Relaxed structures: Cd2HgSeTe2

One point defect at a time was put into Cd2HgSeTe2: Hg-on-Cd antisite (next to 3 Se and 1 Te); Cd vacancy (next to 4 Se); Hg vacancy (site 1 of 2). The perfect cell has 36 atoms. Its lattice was held, and the atoms relaxed.

A neutral Hg-on-Cd antisite (next to 3 Se and 1 Te) in Cd2HgSeTe2 (P3m1), 36-atom cell, relaxed in r2SCAN:
{"group": "P31m", "cell": {"a": 7.87, "c": 22.248}, "sites": [["Cd", "1a", 0, 0, 0.1663], ["Cd", "1a", 0, 0, 0.5133], ["Cd", "2b", "1/3", "2/3", 0.1667], ["Cd", "2b", "1/3", "2/3", 0.5135], ["Cd", "2b", "1/3", "2/3", 0.8179], ["Cd", "3c", 0, 0.3325, 0.666], ["Hg", "1a", 0, 0, 0.8231], ["Hg", "3c", 0, 0.3331, 0.3407], ["Hg", "3c", 0, 0.3369, 0.9938], ["Se", "1a", 0, 0, 0.6328], ["Se", "2b", "1/3", "2/3", 0.6331], ["Se", "3c", 0, 0.3343, 0.7858], ["Te", "1a", 0, 0, 0.294], ["Te", "1a", 0, 0, 0.9498], ["Te", "2b", "1/3", "2/3", 0.2943], ["Te", "2b", "1/3", "2/3", 0.9465], ["Te", "3c", 0, 0.3334, 0.468], ["Te", "3c", 0, 0.3337, 0.1212]]}

A neutral Hg-on-Cd antisite (next to 3 Se and 1 Te) in Cd2HgSeTe2 (P3m1), 36-atom cell, relaxed in PBEsol:
{"group": "P31m", "cell": {"a": 7.794, "c": 22.058}, "sites": [["Cd", "1a", 0, 0, 0.1667], ["Cd", "1a", 0, 0, 0.5135], ["Cd", "2b", "1/3", "2/3", 0.167], ["Cd", "2b", "1/3", "2/3", 0.5137], ["Cd", "2b", "1/3", "2/3", 0.8179], ["Cd", "3c", 0, 0.3328, 0.6659], ["Hg", "1a", 0, 0, 0.8212], ["Hg", "3c", 0, 0.3332, 0.341], ["Hg", "3c", 0, 0.3354, 0.9939], ["Se", "1a", 0, 0, 0.6329], ["Se", "2b", "1/3", "2/3", 0.6331], ["Se", "3c", 0, 0.3343, 0.7859], ["Te", "1a", 0, 0, 0.294], ["Te", "1a", 0, 0, 0.949], ["Te", "2b", "1/3", "2/3", 0.2942], ["Te", "2b", "1/3", "2/3", 0.9468], ["Te", "3c", 0, 0.3334, 0.4679], ["Te", "3c", 0, 0.3336, 0.1213]]}

A neutral Cd vacancy (next to 4 Se) in Cd2HgSeTe2 (P3m1), 36-atom cell, spin-polarized, relaxed in r2SCAN:
{"group": "P31m", "cell": {"a": 7.87, "c": 22.248}, "sites": [["Cd", "2b", "1/3", "2/3", 0.6647], ["Cd", "3c", 0, 0.6625, 0.5206], ["Cd", "3c", 0, 0.6663, 0.1667], ["Cd", "3c", 0, 0.6771, 0.8109], ["Hg", "1a", 0, 0, 0.3475], ["Hg", "1a", 0, 0, 0.9927], ["Hg", "2b", "1/3", "2/3", 0.3428], ["Hg", "2b", "1/3", "2/3", 0.9912], ["Se", "1a", 0, 0, 0.7779], ["Se", "2b", "1/3", "2/3", 0.7872], ["Se", "3c", 0, 0.658, 0.6363], ["Te", "1a", 0, 0, 0.1209], ["Te", "1a", 0, 0, 0.4724], ["Te", "2b", "1/3", "2/3", 0.1202], ["Te", "2b", "1/3", "2/3", 0.4686], ["Te", "3c", 0, 0.6679, 0.9451], ["Te", "3c", 0, 0.669, 0.2948]]}

A neutral Cd vacancy (next to 4 Se) in Cd2HgSeTe2 (P3m1), 36-atom cell, spin-polarized, relaxed in PBEsol:
{"group": "P31m", "cell": {"a": 7.794, "c": 22.058}, "sites": [["Cd", "2b", "1/3", "2/3", 0.6646], ["Cd", "3c", 0, 0.6624, 0.5209], ["Cd", "3c", 0, 0.6661, 0.1669], ["Cd", "3c", 0, 0.6796, 0.8112], ["Hg", "1a", 0, 0, 0.3472], ["Hg", "1a", 0, 0, 0.9928], ["Hg", "2b", "1/3", "2/3", 0.3429], ["Hg", "2b", "1/3", "2/3", 0.9912], ["Se", "1a", 0, 0, 0.7742], ["Se", "2b", "1/3", "2/3", 0.7872], ["Se", "3c", 0, 0.6612, 0.6369], ["Te", "1a", 0, 0, 0.1209], ["Te", "1a", 0, 0, 0.4725], ["Te", "2b", "1/3", "2/3", 0.12], ["Te", "2b", "1/3", "2/3", 0.4689], ["Te", "3c", 0, 0.6681, 0.9448], ["Te", "3c", 0, 0.6689, 0.2948]]}

A neutral Hg vacancy (site 1 of 2) in Cd2HgSeTe2 (P3m1), 36-atom cell, spin-polarized, relaxed in r2SCAN:
{"group": "P31m", "cell": {"a": 7.87, "c": 22.248}, "sites": [["Cd", "1a", 0, 0, 0.6683], ["Cd", "2b", "1/3", "2/3", 0.6703], ["Cd", "3c", 0, 0.6655, 0.5149], ["Cd", "3c", 0, 0.6682, 0.8253], ["Cd", "3c", 0, 0.6789, 0.1618], ["Hg", "1a", 0, 0, 0.341], ["Hg", "2b", "1/3", "2/3", 0.3395], ["Hg", "2b", "1/3", "2/3", 0.9846], ["Se", "1a", 0, 0, 0.7873], ["Se", "2b", "1/3", "2/3", 0.79], ["Se", "3c", 0, 0.6655, 0.6343], ["Te", "1a", 0, 0, 0.109], ["Te", "1a", 0, 0, 0.4685], ["Te", "2b", "1/3", "2/3", 0.1181], ["Te", "2b", "1/3", "2/3", 0.4672], ["Te", "3c", 0, 0.6677, 0.2918], ["Te", "3c", 0, 0.6995, 0.9528]]}

A neutral Hg vacancy (site 1 of 2) in Cd2HgSeTe2 (P3m1), 36-atom cell, spin-polarized, relaxed in PBEsol:
{"group": "P31m", "cell": {"a": 7.794, "c": 22.058}, "sites": [["Cd", "1a", 0, 0, 0.6683], ["Cd", "2b", "1/3", "2/3", 0.6711], ["Cd", "3c", 0, 0.6646, 0.5148], ["Cd", "3c", 0, 0.669, 0.8266], ["Cd", "3c", 0, 0.6808, 0.1611], ["Hg", "1a", 0, 0, 0.3414], ["Hg", "2b", "1/3", "2/3", 0.3385], ["Hg", "2b", "1/3", "2/3", 0.985], ["Se", "1a", 0, 0, 0.7875], ["Se", "2b", "1/3", "2/3", 0.791], ["Se", "3c", 0, 0.6652, 0.6343], ["Te", "1a", 0, 0, 0.1058], ["Te", "1a", 0, 0, 0.4685], ["Te", "2b", "1/3", "2/3", 0.1178], ["Te", "2b", "1/3", "2/3", 0.4663], ["Te", "3c", 0, 0.6687, 0.2909], ["Te", "3c", 0, 0.7053, 0.954]]}
